Relaxed structures: BeS

In BeS, every Be atom was replaced by Mg, Zn or Cd. Each began in the structure of BeS, and the atoms and the lattice relaxed within its symmetry.

BeS (P42/mnm), relaxed in BEEF-vdW (VASP):
{"group": "P4_2/mnm", "cell": {"a": 5.925, "c": 3.47}, "sites": [["Be", "4f", 0.1694, 0.1694, 0], ["S", "4g", 0.1909, 0.8091, 0]]}

MgS (P42/mnm), relaxed in BEEF-vdW (VASP):
{"group": "P4_2/mnm", "cell": {"a": 6.88, "c": 4.079}, "sites": [["Mg", "4f", 0.173, 0.173, 0], ["S", "4g", 0.1881, 0.8119, 0]]}

ZnS (P42/mnm), relaxed in HSE06 (VASP):
{"group": "P4_2/mnm", "cell": {"a": 6.593, "c": 3.854}, "sites": [["S", "4g", 0.1864, 0.8136, 0], ["Zn", "4f", 0.175, 0.175, 0]]}

ZnS (P42/mnm), relaxed in BEEF-vdW (VASP):
{"group": "P4_2/mnm", "cell": {"a": 6.661, "c": 3.887}, "sites": [["S", "4g", 0.1855, 0.8145, 0], ["Zn", "4f", 0.1763, 0.1763, 0]]}

CdS (P42/mnm), relaxed in HSE06 (VASP):
{"group": "P4_2/mnm", "cell": {"a": 7.158, "c": 4.192}, "sites": [["Cd", "4f", 0.1783, 0.1783, 0], ["S", "4g", 0.1832, 0.8168, 0]]}

CdS (P42/mnm), relaxed in BEEF-vdW (VASP):
{"group": "P4_2/mnm", "cell": {"a": 7.254, "c": 4.258}, "sites": [["Cd", "4f", 0.1791, 0.1791, 0], ["S", "4g", 0.183, 0.817, 0]]}
